Crystal record: Zr2Rh3Si (R-3m)

The starting structure is a calculated one from the Alexandria database (agm002317932).

Method
We optimised the atoms and lattice with plane-wave r2SCAN, keeping the symmetry. For comparison we relaxed it with PBEsol.

Computing times, on virtual CPUs of a shared AMD EPYC server
Method | k-points | One run
r2SCAN | 8×8×8 | 36 s on 1 CPU
PBEsol | 8×8×8 | 26 s on 1 CPU
r2SCAN (second run) | 8×8×8 | 24 s on 1 CPU
HSE06 | 7×7×7 | 31 s on 4 CPUs
PBEsol+DMFT (w2dynamics) | 10×10×10 | not given
One run is the wall time to compute the 6-atom cell from scratch, at fixed geometry with those k-points, plus any analysis of its bands, orbitals and charges, which differs between methods. DMFT's k-points and times are for primitive cells, which can have fewer atoms, and one run covers its bands and all the iterations of its loop.

The plasma energy is the unscreened one, from the bands' slopes on the Fermi surface, which was sampled on a fine grid of its own, and not on the k-mesh. It is not the plasmon's energy, which is shifted by transitions between bands. Among metals that have been measured, Drude fits to optical data mostly come within 10% of such values for simple and noble metals. They are up to about 40% lower for transition metals and their compounds, and lower still for strongly correlated ones. The mean over directions is a root mean square, and can be far from the value in any one direction: here the values in the basal plane and along c differ by a factor of up to 1.6. The product ρλ of resistivity and mean free path follows from the Fermi surface alone, which was sampled on a fine grid of its own, and not on the k-mesh. It assumes one mean free path λ for all electrons, and gives neither ρ nor λ by itself. The smaller it is, the less resistivity a thin film's or wire's surfaces add. As a guide to real films it is rough: among metals that have been measured, fits to resistivity against thickness match it for some, and are larger for most, at times tenfold. The mean over directions is a harmonic one, and can be far from the value in any one direction: here the values in the basal plane and along c differ by a factor of up to 2.2.

Properties
Property | Method and value
Formation energy (eV/atom) | r2SCAN gives −0.940, PBEsol gives −0.926
Volume per atom (Å³) | r2SCAN gives 15.88, PBEsol gives 15.59
Drude plasma energy (mean over directions), in eV | r2SCAN gives 4.60, PBEsol gives 4.60
Resistivity times mean free path, ρλ (mean over directions), in 10⁻¹⁶ Ω m² | r2SCAN gives 11.9, PBEsol gives 11.4

It has no band gap in r2SCAN, and the states at the Fermi level are mainly Zr d and Rh d. It has none in HSE06 either. Dynamical mean-field theory (PBEsol+DMFT in w2dynamics; U = 4.5 eV and J = 0.67 eV on Rh d) describes the paramagnet at 600 K. Such results depend on U and J. The paramagnet is a Fermi liquid. It has a mass enhancement of 1.0 and no large unscreened d moment.

Stability
At 0 K, the machine-learned potential PET-OMat-S finds it unstable, with imaginary vibration at the zone centre (down to 30i cm⁻¹).

Structure
The crystal is trigonal (R-3m). Its primitive cell in JSON:
{"lattice_angstrom": [[2.6619, 1.5369, 3.8821], [-2.6619, 1.5369, 3.8821], [0.0, -3.0737, 3.8821]], "species": ["Si", "Zr", "Zr", "Rh", "Rh", "Rh"], "fractional": [[0.0, 0.0, 0.0], [0.3732, 0.3732, 0.3732], [0.6268, 0.6268, 0.6268], [0.0, 0.0, 0.5], [0.5, 0.0, 0.0], [0.0, 0.5, 0.0]]}